Computed properties of Sr8Sn3GeP8 (P1)

This crystal was built from Ba2GeP2 (P21/c) by replacing 75% of the Ge by Sn in an ordered pattern, then replacing Ba by Sr.

Method
PBEsol: plane-wave DFT (GPAW), gave the structure
HSE06: hybrid DFT (VASP), at the PBEsol geometry
PET-OMat-S: machine-learned potential, relaxed for itself

Computing times, on virtual CPUs of a shared Intel Xeon server
Method | k-points | One run
PBEsol (GPAW) | 3×3×3 | 4 min on 8 CPUs
r2SCAN (VASP) | 3×3×3 | not given
r2SCANh (VASP) | 2×1×2 | not given
HSE06 (VASP) | 2×1×2 | not given
PET-OMat-S | n/a | under 1 s on 1 CPU
One run is the wall time to compute the 20-atom cell from scratch, at fixed geometry with those k-points, plus any analysis of its bands, orbitals and charges, which differs between methods.

The formation energy's elemental references include orthorhombic P.

Structure
The crystal is triclinic, P1 (No. 1), with a = 7.240 Å, b = 8.393 Å, c = 9.057 Å, α = 89.5°, β = 89.9°, γ = 75.1°. Its sites are P (0.341, 0.211, 0.383), (0.658, 0.800, 0.619), (0.160, 0.779, 0.895), (0.839, 0.213, 0.115), (0.353, 0.246, 0.868), (0.671, 0.751, 0.116), (0.155, 0.755, 0.378), (0.852, 0.255, 0.637); Sn (0.995, 0.340, 0.916), (0.503, 0.643, 0.444), (0.490, 0.334, 0.590); Ge (0.992, 0.638, 0.048); Sr (0.749, 0.003, 0.875), (0.261, 0.985, 0.136), (0.759, 0.990, 0.362), (0.241, 0.004, 0.630), (0.927, 0.445, 0.330), (0.067, 0.581, 0.655), (0.575, 0.577, 0.843), (0.412, 0.450, 0.158).

Stability
At 0 K, PET-OMat-S finds no imaginary vibration in a supercell of 80 atoms.

Properties
Method | Band gap (eV) | Formation energy (eV/atom) | Volume per atom (Å³) | Bulk modulus (GPa)
PBEsol | 0.61 | −0.837 | 26.58 | n/a
HSE06 | 1.08 | n/a | n/a | n/a
PET-OMat-S | n/a | −0.809 | 27.94 | 38

In PBEsol the gap is indirect.